Tetragonal CuNi2VS4 from first principles

This crystal was modelled from AgNi2VS4 (P-42m) by replacing Ag by Cu.

Structure relaxed by r2SCAN in the program VASP. Also run on that structure: N12 (VASP). Relaxed separately: PBEsol (VASP) and the machine-learned potential PET-OMat-S.

Computing times, on virtual CPUs of a shared Intel Xeon server
Method | k-points | One run
r2SCAN (VASP) | 8×8×7 | not given
r2SCAN (GPAW) | 8×8×7 | 5.4 min on 8 CPUs
PBEsol (VASP) | 8×8×7 | not given
N12 (VASP) | 8×8×7 | not given
PET-OMat-S | n/a | under 1 s on 1 CPU
PBEsol+DMFT (w2dynamics) | 6×6×6 | not given
One run is the wall time to compute the 8-atom cell from scratch, at fixed geometry with those k-points, plus any analysis of its bands, orbitals and charges, which differs between methods. DMFT's k-points and times are for primitive cells, which can have fewer atoms, and one run covers its bands and all the iterations of its loop.

r2SCAN tends to overstate a metal's moments. The formation energy's elemental references include the S8 molecule. N12 is a nonseparable gradient functional of the Minnesota family, fitted to molecules and solids. The density of states is a broadened average over interpolated bands, and can be 20% or more from the value at the Fermi level itself. Bulk CuNi2VS4 was computed with parallel spins. At its relaxed geometry under PBEsol, the lower of two antiparallel starts ends within 15 meV per magnetic atom, so the true order is left open. That test may not hold for r2SCAN, which finds much larger moments. A review of the runs doubts the density of states from PBEsol (VASP), N12 (VASP) and r2SCAN (VASP), as the average over energy may be far from the value at the Fermi level itself, and can even change the other way.

{"space_group": "P-42m (No. 111)", "abc_angstrom": [5.26, 5.26, 5.336], "angles": [90, 90, 90], "sites": [["S", "4n", 0.2438, 0.2438, 0.2672], ["V", "1c", 0, 0, 0.5], ["Ni", "2f", 0, 0.5, 0.5], ["Cu", "1a", 0, 0, 0]]}

Property | r2SCAN | PBEsol | PET-OMat-S | N12
Formation energy (eV/atom) | −0.710 | −0.628 | −0.610 | n/a
Spin moment per atom (μB) | 0.25 | 0.20 | n/a | 0.20
Volume per atom (Å³) | 18.46 | 17.78 | 18.63 | n/a
Bulk modulus (GPa) | n/a | n/a | 41 | n/a
Density of states at E_F (states/eV per atom) | 0.55 | 0.81 | n/a | 0.83

It has no band gap in r2SCAN, and the states at the Fermi level are mainly Ni d. The hybrid HSE06 in the program VASP has no result, as it failed a test of convergence. Dynamical mean-field theory (PBEsol+DMFT in w2dynamics; U = 8.5 eV and J = 0.93 eV on Ni d; U = 4.9 eV and J = 0.64 eV on V d; a static U of 3 eV on S p) describes the paramagnet at 600 K. Such results depend on U and J, and some true Mott insulators stay metals. The paramagnet is a Fermi liquid. It has a mass enhancement of 2.0 and no large unscreened d moment.

At 0 K, PET-OMat-S finds no imaginary vibration in a supercell of 64 atoms.